Computed properties of Zr4Te3Se (C2)

This crystal was modelled from HfSe (I41md) by replacing 75% of the Se by Te in an ordered pattern, then replacing Hf by Zr.

How was it computed?
Our DFT code relaxed the cell in r2SCAN, with our DFT code's soft PAW datasets, plane waves to 500 eV, Gaussian smearing of 0.1 eV. A copy was also relaxed with the hybrid HSE06 (our DFT code), PBEsol (our DFT code) and the machine-learned potential PET-OMat-S.

Computing times, on virtual CPUs of a shared AMD EPYC server
Method | k-points | One run
r2SCAN (our DFT code) | 5×5×5 | 84 s on 1 CPU
r2SCAN (VASP) | 5×5×5 | not given
PBEsol (our DFT code) | 5×5×5 | 56 s on 1 CPU
LAK (VASP) | 5×5×5 | not given
r2SCANh (VASP) | 3×3×3 | not given
HSE06 (our DFT code) | 5×5×5 | 1.9 min on 4 CPUs
PET-OMat-S | n/a | under 1 s on 1 CPU
One run is the wall time to compute the 8-atom cell from scratch, at fixed geometry with those k-points, plus any analysis of its bands, orbitals and charges, which differs between methods. Semilocal runs correct the energies, forces and stresses of r2SCANh (VASP) for a coarse k-mesh, and a single run's time leaves them out.

Where are the atoms?
data_Zr4Te3Se
_symmetry_space_group_name_H-M 'C2'
_symmetry_Int_Tables_number 5
_cell_length_a 5.341
_cell_length_b 13.095
_cell_length_c 5.338
_cell_angle_alpha 90
_cell_angle_beta 90.18
_cell_angle_gamma 90
loop_
_atom_site_label
_atom_site_fract_x
_atom_site_fract_y
_atom_site_fract_z
Te1 0.2453 0.1663 0.7529
Te2 0 0.4155 0
Se1 0 0.9186 0.5
Zr1 0.259 0.2542 0.2578
Zr2 0 0.9954 0
Zr3 0 0.4974 0.5

What does the calculation predict?
Property | r2SCAN | HSE06 | PBEsol | PET-OMat-S
Formation energy (eV/atom) | −1.125 | −1.168 | −1.069 | −0.972
Volume per atom (Å³) | 23.33 | 22.84 | 22.47 | 23.34
Bulk modulus (GPa) | n/a | 112 | 112 | 103
Shear modulus (GPa) | n/a | 64 | 60 | 60
Debye temperature from elasticity (K) | n/a | 340 | 330 | 330
Highest TO phonon at Γ (cm⁻¹) | 229 | 239 | 240 | 232

It has no band gap in r2SCAN. It has none in HSE06 either.

What is known of its stability?
At 0 K, r2SCAN finds no imaginary vibration at the zone centre.